Crystal record: MgNi2O3 (Immm)

The starting structure is that of CaCu2O3 (Pmmn), with Cu replaced by Ni, and Ca replaced by Mg.

VASP relaxed the atoms and the lattice in PBE+U, with PBE PAW potentials (O, Mg, Ni_pv), a 520 eV cutoff, Gaussian smearing of 0.05 eV, U = 6.2 eV on Ni d and 5×5×5 k-points along the computed cell's own vectors. r2SCAN was run once at that geometry, with no U, from the same starting spins. The spins are collinear and spin–orbit coupling is left out, so no moment has an orbital part. An atom's moment is the part within a sphere round it, so the atoms' moments needn't add up to the cell's. In a test, such moments on V to Ni lay typically 0.2 to 0.4 μB from measured ordered moments. In a test, a search of spin orders like the one below ended with antiparallel spins for three in four known antiferromagnets, and with parallel ones for seven in eight ferromagnets.

Computing times, on virtual CPUs of a shared server
Method | k-points | Work | Runs | Total CPU time
PBE+U (VASP) | 5×5×5 | 1 cell of 24 atoms, relaxed | 7 | 2.2 h
r2SCAN (VASP) | 5×5×5 | 1 cell of 24 atoms, fixed geometry | 1 | 51 min
A total includes any relaxation, mostly from another method's geometry, and further runs for band edges, spin states, other properties or references, whose cells and meshes can differ.

The atoms moved far, or the cell changed much in shape, as it relaxed. So its bonds may not be those of the starting structure. The PBE+U formation energy is against the pure elements, each relaxed by the same method but with no U on Ni. It includes the fitted corrections of Wang et al. (2021) that the Materials Project uses: −0.687 eV for each O and −2.541 eV for each Ni. In a test on known compounds, such values lay typically 0.05 eV per atom from measured enthalpies, and over 0.18 in one case of ten. It doesn't show whether the crystal is stable against other compounds.

The crystal is orthorhombic (Immm). Its 24-atom cell in extended XYZ format, in Å:
24
Lattice="4.2211 0 2.9902 4.2211 0 -2.9902 0 8.9307 2.9902" pbc="T T T"
O 2.111 0 0.748
O 4.221 4.465 -0.748
O 4.221 1.481 -0.748
O 2.111 5.946 0.748
O 2.111 2.984 0.748
O 4.221 7.45 5.233
O 6.332 0 0.748
O 4.221 4.465 2.243
O 4.221 1.481 2.243
O 6.332 5.946 0.748
O 6.332 2.984 0.748
O 4.221 7.45 2.243
Mg 4.221 0 -2.243
Mg 2.111 4.465 2.243
Mg 4.221 0 0.748
Mg 6.332 4.465 2.243
Ni 4.221 5.961 3.738
Ni 4.221 2.97 3.738
Ni 2.111 7.435 2.243
Ni 6.332 1.496 -0.748
Ni 4.221 5.961 0.748
Ni 4.221 2.97 0.748
Ni 6.332 7.435 2.243
Ni 2.111 1.496 -0.748

Spin moments in μB, in the same order of atoms:
PBE+U: 0.00 0.00 0.00 0.00 0.00 0.00 0.00 0.00 0.00 0.00 0.00 0.00 0.00 0.00 0.00 0.00 1.75 1.75 1.75 −1.75 −1.75 −1.75 −1.75 1.75
r2SCAN: 0.00 0.00 0.00 0.00 0.00 0.00 0.00 0.00 0.00 0.00 0.00 0.00 0.00 0.00 0.00 0.00 1.61 1.61 1.61 −1.61 −1.61 −1.61 −1.61 1.61

Property | Method and value
Net spin moment of the 24-atom cell | PBE+U gives 0.00 μB, r2SCAN gives 0.00 μB
Formation energy | PBE+U gives −1.863 eV/atom
Volume | PBE+U gives 9.39 Å³ per atom

In PBE+U the state given has antiparallel spins that cancel, and a gap at the computed k-points. Its spins started with sizes of 3 μB on Ni. The cell was doubled to hold this order. The crystal was first relaxed from a start with parallel spins, and two other patterns of signs were then tried at that geometry. The lower lay 53 meV per atom of Ni below the first state, so it was relaxed in its turn and is the one given. The first had parallel spins, with a net moment of 16.00 μB for this cell. An order that wasn't tried may lie lower. The relaxation kept the symmetry of the atoms and their starting spins. Any distortions of under 0.02 Å were then averaged out. The crystal started in the space group Pmmn and ended in Immm. That change may belong to this one state at 0 K, and need not be seen in a sample.